Relaxed structures: Li3Pb

In Li3Pb, every Pb atom was replaced by Ag or In. Each began in the structure of Li3Pb, and the atoms and the lattice relaxed within its symmetry.

Li3Pb (Fm-3m), relaxed in PBE (VASP):
{"group": "Fm-3m", "cell": {"a": 6.692}, "sites": [["Li", "4b", 0, 0, 0.5], ["Li", "8c", 0.25, 0.25, 0.25], ["Pb", "4a", 0, 0, 0]]}

Li3Pb (Fm-3m), relaxed in PW91 (GPAW):
{"group": "Fm-3m", "cell": {"a": 6.701}, "sites": [["Li", "4b", 0, 0, 0.5], ["Li", "8c", 0.25, 0.25, 0.25], ["Pb", "4a", 0, 0, 0]]}

Li3In (Fm-3m), relaxed in PW91 (GPAW):
{"group": "Fm-3m", "cell": {"a": 6.648}, "sites": [["In", "4a", 0, 0, 0], ["Li", "4b", 0, 0, 0.5], ["Li", "8c", 0.25, 0.25, 0.25]]}

Li3In (Fm-3m), relaxed in r2SCAN (GPAW):
{"group": "Fm-3m", "cell": {"a": 6.659}, "sites": [["In", "4a", 0, 0, 0], ["Li", "4b", 0, 0, 0.5], ["Li", "8c", 0.25, 0.25, 0.25]]}
